Computed properties of ScGe3BiTe6 (R3m)

The starting structure is that of Ge3Bi2Te6 (R3m), with 1/2 of the Bi replaced by Sc in one ordered arrangement.

Method
VASP relaxed the cell in r2SCAN+rVV10, with PBE PAW potentials (Sc_sv, Ge_d, Te, Bi_d), a 500 eV cutoff, Gaussian smearing of 0.1 eV.

Computing times, on virtual CPUs of a shared AMD EPYC server
Method | k-points | One run
r2SCAN+rVV10 (VASP) | 8×8×8 | 8.5 min on 16 CPUs
v2-sregTM (VASP) | 8×8×8 | 7.9 min on 8 CPUs
r2SCAN+rVV10 (VASP, second run) | 8×8×8 | 49 min on 4 CPUs
One run is the wall time to compute the 11-atom cell from scratch, at fixed geometry with those k-points, plus any analysis of its bands, orbitals and charges, which differs between methods.

The density of states is a broadened average over interpolated bands, and can be 20% or more from the value at the Fermi level itself. A review of the runs doubts the density of states, as the average over energy may be far from the value at the Fermi level itself, and can even change the other way.

Structure
Trigonal, R3m (No. 160, hexagonal axes), with a = 4.170 Å, c = 65.011 Å
Sc 3a (0, 0, 0.9982)
Ge 3a (0, 0, 0.5460), 3a (0, 0, 0.4560), 3a (0, 0, 0.2695)
Te 3a (0, 0, 0.9139), 3a (0, 0, 0.8110), 3a (0, 0, 0.6405), 3a (0, 0, 0.3590), 3a (0, 0, 0.1908), 3a (0, 0, 0.0886)
Bi 3a (0, 0, 0.7275)

Properties
Property | r2SCAN+rVV10
Formation energy (eV/atom) | −0.371
Volume per atom (Å³) | 29.67
Density of states within 0.4 eV of E_F (states/eV per atom) | 0.34

It has no band gap in r2SCAN+rVV10, and the states at the Fermi level are mainly Sc d, Te p and Bi p.